Relaxed structures: Sr2UCu2S5

One point defect at a time was put into Sr2UCu2S5: Cu vacancy; Sr vacancy. The perfect cell has 30 atoms. In each cell the atoms and the lattice relaxed.

A neutral Cu vacancy in Sr2UCu2S5 (C2/m), 30-atom cell, spin-polarized, relaxed in PBEsol:
29
Lattice="6.4191 -5.9015 -0.0033 6.4191 5.9015 -0.0033 -4.075 0 8.1603" pbc="T T T"
U 0.009 0 0.002
S 4.666 -3.934 0.538
S 4.669 0 0.503
S 4.666 3.934 0.538
Cu 5.962 -3.921 2.433
Sr 9.404 0 2.378
Cu 5.962 3.921 2.433
Sr 2.988 -1.959 2.516
S 7.145 -1.955 2.485
S 0.726 0 2.533
Cu 5.889 0 2.465
Sr 2.988 1.959 2.516
S 7.145 1.955 2.485
S 4.39 -3.963 4.075
S 4.358 0 4.103
S 4.39 3.963 4.075
S 1.6 -2.048 5.644
S 8.022 0 5.646
S 1.6 2.048 5.644
Cu 2.817 -3.964 5.718
Sr 5.728 -1.942 5.724
Sr -0.546 0 5.671
Sr 5.728 1.942 5.724
Cu 2.817 3.964 5.718
S 4.12 -3.946 7.618
S 4.111 0 7.643
S 4.12 3.946 7.618
U 2.355 -1.958 8.116
U 2.355 1.958 8.116

A neutral Cu vacancy in Sr2UCu2S5 (C2/m), 30-atom cell, spin-polarized, relaxed in r2SCAN:
29
Lattice="6.5089 -6.0159 -0.0052 6.5089 6.0159 -0.0052 -4.1343 0 8.3102" pbc="T T T"
U 0.011 0 0.004
S 4.761 0 0.506
S 4.76 -4.012 0.562
S 4.76 4.012 0.562
Sr 9.53 0 2.435
Cu 6.041 -3.993 2.496
S 7.247 -1.996 2.501
Cu 5.974 0 2.509
S 7.247 1.996 2.501
Cu 6.041 3.993 2.496
Sr 3.022 -1.997 2.599
S 0.736 0 2.565
Sr 3.022 1.997 2.599
S 4.45 -4.04 4.15
S 4.45 4.04 4.15
S 4.439 0 4.157
Sr -0.521 0 5.724
Cu 2.855 -4.052 5.805
S 1.6 -2.125 5.761
Sr 5.796 -1.972 5.819
S 8.128 0 5.771
Sr 5.796 1.972 5.819
S 1.6 2.125 5.761
Cu 2.855 4.052 5.805
S 4.149 -4.021 7.744
S 4.149 4.021 7.744
S 4.161 0 7.788
U 2.387 -1.994 8.255
U 2.387 1.994 8.255

A neutral Sr vacancy in Sr2UCu2S5 (C2/m), 30-atom cell, spin-polarized, relaxed in PBEsol:
29
Lattice="6.4894 -5.8333 -0.0178 6.4894 5.8333 -0.0178 -4.1379 0 8.1917" pbc="T T T"
S 4.721 -3.881 0.497
S 4.721 -0.008 0.497
S 4.703 3.889 0.55
Cu 5.979 -3.87 2.442
S 7.211 -1.944 2.449
Cu 5.979 -0.019 2.442
Sr 9.491 -0.022 2.43
Sr 3.001 1.966 2.448
Cu 5.989 3.889 2.428
Sr 3.013 -1.944 2.483
S 0.712 0.011 2.502
S 7.201 1.934 2.484
S 4.361 -3.915 4.014
S 4.361 0.026 4.014
S 4.468 3.889 4.117
Cu 2.906 -3.892 5.737
S 1.65 -1.944 5.658
Cu 2.906 0.003 5.737
S 8.17 -0.005 5.653
Sr -0.653 0.137 5.701
Sr 5.836 1.807 5.683
S 1.68 1.949 5.671
Cu 2.871 3.889 5.731
S 4.088 -3.93 7.694
S 4.088 0.041 7.694
S 4.123 3.889 7.664
U 2.375 -1.944 8.149
U 8.813 -0.017 8.141
U 2.324 1.961 8.159

A neutral Sr vacancy in Sr2UCu2S5 (C2/m), 30-atom cell, spin-polarized, relaxed in r2SCAN:
29
Lattice="6.5767 -5.9532 -0.0178 6.5767 5.9532 -0.0178 -4.1933 0 8.3237" pbc="T T T"
S 4.812 -3.966 0.503
S 4.812 -0.002 0.503
S 4.793 3.969 0.573
Cu 6.06 -3.939 2.497
S 7.31 -1.984 2.475
S 0.709 0.013 2.529
Cu 6.06 -0.03 2.497
Sr 9.602 -0.022 2.499
Sr 3.025 2.007 2.517
S 7.286 1.972 2.511
Cu 6.06 3.969 2.487
Sr 3.038 -1.984 2.585
S 4.422 -4.009 4.071
S 4.422 0.04 4.071
S 4.521 3.969 4.19
S 1.681 -1.984 5.742
Sr 5.932 1.841 5.745
Cu 2.954 -3.978 5.806
Cu 2.954 0.009 5.806
S 8.292 0.001 5.758
Sr -0.645 0.144 5.763
S 1.715 1.984 5.776
Cu 2.896 3.969 5.814
S 4.125 -4.037 7.804
S 4.125 0.068 7.804
S 4.139 3.969 7.794
U 2.424 -1.984 8.266
U 8.927 -0.007 8.273
U 2.35 1.991 8.291
